Relaxed structures: Pb3ZrTi2O9

In Pb3ZrTi2O9, every Ti atom was replaced by Nb, Sn or Hf. Each began in the structure of Pb3ZrTi2O9, and the atoms and the lattice relaxed within its symmetry.

Pb3ZrTi2O9 (Cm), relaxed in r2SCAN (VASP):
{"group": "Cm", "cell": {"a": 10.165, "b": 5.635, "c": 7.013, "beta": 92.49}, "sites": [["O", "2a", 0.1712, 0, 0.3065], ["O", "2a", 0.3376, 0.5, 0.6634], ["O", "2a", 0.4911, 0, 0.9956], ["O", "4b", 0.0839, 0.2625, 0.6712], ["O", "4b", 0.2455, 0.252, 0.9934], ["O", "4b", 0.4095, 0.2477, 0.3235], ["Pb", "2a", 0.0477, 0, 0.9777], ["Pb", "2a", 0.2068, 0.5, 0.2833], ["Pb", "2a", 0.3826, 0, 0.6655], ["Ti", "2a", 0.1974, 0.5, 0.809], ["Ti", "2a", 0.3541, 0, 0.1533], ["Zr", "2a", 0.0237, 0, 0.4791]]}

Pb3ZrNb2O9 (Cm), relaxed in r2SCAN (VASP):
{"group": "Cm", "cell": {"a": 10.135, "b": 5.812, "c": 7.049, "beta": 90.4}, "sites": [["Nb", "2a", 0.1795, 0.5, 0.1693], ["Nb", "2a", 0.345, 0, 0.8597], ["O", "2a", 0.0135, 0.5, 0.0099], ["O", "2a", 0.1725, 0, 0.6998], ["O", "2a", 0.3318, 0.5, 0.3587], ["O", "4b", 0.0839, 0.2626, 0.3402], ["O", "4b", 0.2633, 0.2489, 0.0211], ["O", "4b", 0.4169, 0.2555, 0.6898], ["Pb", "2a", 0.023, 0, 0.9815], ["Pb", "2a", 0.2075, 0.5, 0.6594], ["Pb", "2a", 0.3751, 0, 0.3409], ["Zr", "2a", 0.0143, 0, 0.5085]]}

Pb3ZrSn2O9 (Cm), relaxed in r2SCAN (VASP):
{"group": "Cm", "cell": {"a": 10.194, "b": 5.825, "c": 7.146, "beta": 90.45}, "sites": [["O", "2a", 0.1723, 0, 0.6951], ["O", "2a", 0.3348, 0.5, 0.3608], ["O", "2a", 0.4995, 0, 0.0336], ["O", "4b", 0.0836, 0.2614, 0.3441], ["O", "4b", 0.2459, 0.2372, 0.0134], ["O", "4b", 0.4155, 0.261, 0.6842], ["Pb", "2a", 0.0468, 0, 0.9953], ["Pb", "2a", 0.2182, 0.5, 0.6653], ["Pb", "2a", 0.3789, 0, 0.3242], ["Sn", "2a", 0.1817, 0.5, 0.1778], ["Sn", "2a", 0.3488, 0, 0.8449], ["Zr", "2a", 0.0191, 0, 0.5095]]}

Pb3ZrHf2O9 (Cm), relaxed in r2SCAN (VASP):
{"group": "Cm", "cell": {"a": 10.267, "b": 5.855, "c": 7.184, "beta": 90.49}, "sites": [["Hf", "2a", 0.1845, 0.5, 0.1754], ["Hf", "2a", 0.3513, 0, 0.8449], ["O", "2a", 0.0012, 0.5, 0.0293], ["O", "2a", 0.1681, 0, 0.6989], ["O", "2a", 0.3322, 0.5, 0.3631], ["O", "4b", 0.0801, 0.2628, 0.3457], ["O", "4b", 0.2475, 0.2382, 0.0159], ["O", "4b", 0.4124, 0.2604, 0.6829], ["Pb", "2a", 0.0511, 0, 0.9939], ["Pb", "2a", 0.219, 0.5, 0.6604], ["Pb", "2a", 0.3841, 0, 0.3257], ["Zr", "2a", 0.019, 0, 0.5096]]}

Pb3ZrHf2O9 (Cm), relaxed in PBEsol (VASP):
{"group": "Cm", "cell": {"a": 10.236, "b": 5.832, "c": 7.156, "beta": 90.53}, "sites": [["Hf", "2a", 0.1844, 0.5, 0.1755], ["Hf", "2a", 0.3512, 0, 0.8448], ["O", "2a", 0.0015, 0.5, 0.0296], ["O", "2a", 0.1682, 0, 0.6988], ["O", "2a", 0.3327, 0.5, 0.3634], ["O", "4b", 0.0802, 0.2629, 0.3459], ["O", "4b", 0.2476, 0.2378, 0.0156], ["O", "4b", 0.4126, 0.2608, 0.6824], ["Pb", "2a", 0.0505, 0, 0.9939], ["Pb", "2a", 0.2184, 0.5, 0.6604], ["Pb", "2a", 0.3836, 0, 0.3264], ["Zr", "2a", 0.0188, 0, 0.5096]]}

Pb3ZrHf2O9 (Cm), held on the lattice of Pb3ZrTi2O9, relaxed in r2SCAN (VASP):
{"group": "Cm", "cell": {"a": 10.172, "b": 5.633, "c": 7.014, "beta": 92.59}, "sites": [["Hf", "2a", 0.1889, 0.5, 0.8157], ["Hf", "2a", 0.3567, 0, 0.1455], ["O", "2a", 0.0089, 0.5, 0.9827], ["O", "2a", 0.1754, 0, 0.3111], ["O", "2a", 0.337, 0.5, 0.6449], ["O", "4b", 0.0762, 0.2571, 0.6677], ["O", "4b", 0.2463, 0.2428, 0.996], ["O", "4b", 0.4101, 0.255, 0.3311], ["Pb", "2a", 0.0446, 0, 0.9784], ["Pb", "2a", 0.2124, 0.5, 0.3161], ["Pb", "2a", 0.377, 0, 0.647], ["Zr", "2a", 0.0242, 0, 0.479]]}

Pb3ZrHf2O9 (Cm), held on the lattice of Pb3ZrTi2O9, relaxed in PBEsol (VASP):
{"group": "Cm", "cell": {"a": 10.069, "b": 5.612, "c": 6.969, "beta": 92.14}, "sites": [["Hf", "2a", 0.1891, 0.5, 0.8152], ["Hf", "2a", 0.3569, 0, 0.1457], ["O", "2a", 0.0115, 0.5, 0.9837], ["O", "2a", 0.1766, 0, 0.3107], ["O", "2a", 0.3392, 0.5, 0.6444], ["O", "4b", 0.0762, 0.2565, 0.6685], ["O", "4b", 0.2468, 0.2434, 0.9968], ["O", "4b", 0.4102, 0.2545, 0.3326], ["Pb", "2a", 0.0424, 0, 0.977], ["Pb", "2a", 0.2098, 0.5, 0.3132], ["Pb", "2a", 0.3746, 0, 0.6447], ["Zr", "2a", 0.0239, 0, 0.4793]]}
